Monoclinic Nb3Mo5N8 from first principles

The starting structure is that of MoN (P6_3mc), with 3/8 of the Mo replaced by Nb in one ordered arrangement.

How was it computed?
VASP relaxed the cell in PBE, with PBE PAW potentials (N, Nb_sv, Mo_sv), a 520 eV cutoff, Gaussian smearing of 0.1 eV. A copy was also relaxed with the machine-learned potential PET-MAD-S 1.6.

Computing times, on virtual CPUs of a shared server
Method | k-points | One run
PBE (VASP) | 7×7×6 | 3.4 min on 6 CPUs
PET-MAD-S 1.6 | n/a | under 1 s on 1 CPU
One run is the wall time to compute the 16-atom cell from scratch, at fixed geometry with those k-points, plus any analysis of its bands, orbitals and charges, which differs between methods.

The density of states is a broadened average over interpolated bands, and can be 20% or more from the value at the Fermi level itself. The k-mesh alone can make changes of about 3% in the density of states, so its trend here is hardly resolved.

Where are the atoms?
The crystal is monoclinic (Cm). Its primitive cell in extended XYZ format, in Å:
16
Lattice="4.9939 -0.0008 2.903 4.9939 -0.0008 -2.903 -0.0117 5.7305 0" pbc="T T T"
N 4.168 1.483 1.451
N 5.806 4.352 1.437
N 8.322 4.333 0
N 1.69 1.448 0
N 4.168 1.483 -1.451
N 5.806 4.352 -1.437
N 3.303 4.393 0
N 6.642 1.491 0
Nb 2.486 2.917 -1.431
Nb 2.486 2.917 1.431
Nb 9.978 0.056 0
Mo 7.494 0.052 -1.386
Mo 4.993 0.045 0
Mo 4.974 2.909 0
Mo 7.494 0.052 1.386
Mo 0.019 2.925 0

What is known of its stability?
At 0 K, PET-MAD-S 1.6 finds it unstable, with imaginary vibration at the zone centre (down to 121i cm⁻¹).

What does the calculation predict?
Formation energy (eV/atom): PBE gives −0.665, PET-MAD-S 1.6 gives −0.798
Volume per atom (Å³): PBE gives 10.38, PET-MAD-S 1.6 gives 10.40
Density of states within 0.4 eV of E_F (states/eV per atom): PBE gives 0.45

It has no band gap in PBE, and the states at the Fermi level are mainly Mo d.